Computed properties of Co5InRhNi (Pm)

Co5InRhNi was built from Co5Pd2Ni (R3m; itself made from Co by substitution) by replacing Pd by In, then replacing 50% of the In by Rh in an ordered pattern.

Method
Structure relaxed by PBEsol in a DFT program. Also run on that structure: the hybrid HSE06 and the hybrid HSE12s.

Computing times, on virtual CPUs of a shared AMD EPYC server
Method | k-points | One run
PBEsol | 11×7×2 | 4.4 min on 4 CPUs
HSE06 | 10×7×2 | 10 min on 16 CPUs
HSE12s | 10×7×2 | 14 min on 16 CPUs
One run is the wall time to compute the 16-atom cell from scratch, at fixed geometry with those k-points, plus any analysis of its bands, orbitals and charges, which differs between methods.

HSE06 tends to make a metal's bands too wide and its moments too large, so a GGA is often nearer to measurement. HSE12s tends to make a metal's bands too wide and its moments too large, so a GGA is often nearer to measurement. HSE12s is a refit of the screened hybrid HSE06, with more exact exchange of half the range. The density of states is a broadened average over interpolated bands, and can be 20% or more from the value at the Fermi level itself. The spins were started parallel, and another order may lie lower.

Properties
Method | Formation energy (eV/atom) | Spin moment per atom (μB) | Volume per atom (Å³) | Density of states within 0.4 eV of E_F (states/eV per atom)
PBEsol | 0.128 | 1.12 | 12.15 | 1.11
HSE06 | n/a | 1.38 | n/a | 0.30
HSE12s | n/a | 1.49 | n/a | 0.25

It has no band gap in PBEsol, and the states at the Fermi level are mainly Co d. It has none in HSE06 or HSE12s either. r2SCAN in a DFT program has no result, as its relaxation didn't settle in 14 steps. The machine-learned potential SevenNet-l3i5 has no result, as it relaxes the crystal to another structure.

Stability
In PBEsol it is unstable against its elements.

Structure
The crystal is monoclinic (Pm). Its primitive cell in POSCAR format:
Co5InRhNi
1.0
2.6819 0 0
0 -4.3855 -0.097
0 1.1366 -16.4981
Co Ni Rh In
10 2 2 2
Direct
0 0.0019 0.998
0.5 0.4981 0.0004
0.5 0.1495 0.884
0 0.6276 0.8878
0 0.877 0.6123
0.5 0.3526 0.6165
0.5 0.001 0.4983
0 0.497 0.5011
0 0.1452 0.3828
0.5 0.6201 0.387
0.5 0.8751 0.1144
0 0.3585 0.1176
0 0.2513 0.7499
0.5 0.2471 0.2509
0.5 0.7513 0.75
0 0.7468 0.2487